Relaxed structures: FeS2

Hydrostatic pressure was applied to FeS2. The atoms and the lattice relaxed at each pressure.

FeS2 (Pnnm), relaxed in mBEEF (VASP):
{"group": "Pnnm", "cell": {"a": 4.402, "b": 5.396, "c": 3.396}, "sites": [["Fe", "2a", 0, 0, 0], ["S", "4g", 0.1948, 0.3826, 0]]}

FeS2 (Pnnm), at 2 GPa, relaxed in r2SCAN (VASP):
{"group": "Pnnm", "cell": {"a": 4.41, "b": 5.38, "c": 3.365}, "sites": [["Fe", "2a", 0, 0, 0], ["S", "4g", 0.2, 0.3783, 0]]}

FeS2 (Pnnm), at 2 GPa, relaxed in PBEsol (VASP):
{"group": "Pnnm", "cell": {"a": 4.353, "b": 5.32, "c": 3.335}, "sites": [["Fe", "2a", 0, 0, 0], ["S", "4g", 0.2061, 0.3748, 0]]}

FeS2 (Pnnm), at 2 GPa, relaxed in LDA (ABINIT):
{"group": "Pnnm", "cell": {"a": 4.316, "b": 5.275, "c": 3.308}, "sites": [["Fe", "2a", 0, 0, 0], ["S", "4g", 0.2078, 0.3738, 0]]}

FeS2 (Pnnm), at 2 GPa, relaxed in mBEEF (VASP):
{"group": "Pnnm", "cell": {"a": 4.384, "b": 5.373, "c": 3.378}, "sites": [["Fe", "2a", 0, 0, 0], ["S", "4g", 0.195, 0.3823, 0]]}

FeS2 (Pnnm), at 4 GPa, relaxed in r2SCAN (VASP):
{"group": "Pnnm", "cell": {"a": 4.392, "b": 5.36, "c": 3.352}, "sites": [["Fe", "2a", 0, 0, 0], ["S", "4g", 0.1999, 0.3781, 0]]}

FeS2 (Pnnm), at 4 GPa, relaxed in PBEsol (VASP):
{"group": "Pnnm", "cell": {"a": 4.335, "b": 5.302, "c": 3.323}, "sites": [["Fe", "2a", 0, 0, 0], ["S", "4g", 0.2058, 0.3749, 0]]}

FeS2 (Pnnm), at 4 GPa, relaxed in LDA (ABINIT):
{"group": "Pnnm", "cell": {"a": 4.3, "b": 5.259, "c": 3.297}, "sites": [["Fe", "2a", 0, 0, 0], ["S", "4g", 0.2074, 0.3739, 0]]}

FeS2 (Pnnm), at 4 GPa, relaxed in mBEEF (VASP):
{"group": "Pnnm", "cell": {"a": 4.367, "b": 5.352, "c": 3.361}, "sites": [["Fe", "2a", 0, 0, 0], ["S", "4g", 0.1952, 0.382, 0]]}

FeS2 (Pnnm), at 8 GPa, relaxed in r2SCAN (VASP):
{"group": "Pnnm", "cell": {"a": 4.359, "b": 5.324, "c": 3.327}, "sites": [["Fe", "2a", 0, 0, 0], ["S", "4g", 0.1998, 0.3779, 0]]}

FeS2 (Pnnm), at 8 GPa, relaxed in PBEsol (VASP):
{"group": "Pnnm", "cell": {"a": 4.303, "b": 5.271, "c": 3.301}, "sites": [["Fe", "2a", 0, 0, 0], ["S", "4g", 0.2053, 0.3749, 0]]}

FeS2 (Pnnm), at 8 GPa, relaxed in LDA (ABINIT):
{"group": "Pnnm", "cell": {"a": 4.269, "b": 5.229, "c": 3.277}, "sites": [["Fe", "2a", 0, 0, 0], ["S", "4g", 0.2068, 0.374, 0]]}

FeS2 (Pnnm), at 8 GPa, relaxed in mBEEF (VASP):
{"group": "Pnnm", "cell": {"a": 4.335, "b": 5.314, "c": 3.331}, "sites": [["Fe", "2a", 0, 0, 0], ["S", "4g", 0.1954, 0.3815, 0]]}
